Relaxed structures: Be3ZnSSe3

In Be3ZnSSe3, a fraction x of the Se atoms was replaced by Te. Every composition used one cell of 8 atoms with 3 of these sites, and the atoms and the lattice relaxed.

Be3ZnSTe3 (R3m), relaxed in PBE:
{"group": "R3m", "cell": {"a": 7.915, "c": 9.743}, "sites": [["Be", "9b", 0.1787, 0.3575, 0.3388], ["S", "3a", 0, 0, 0.7368], ["Te", "9b", 0.1737, 0.3474, 0.088], ["Zn", "3a", 0, 0, 0.9826]]}
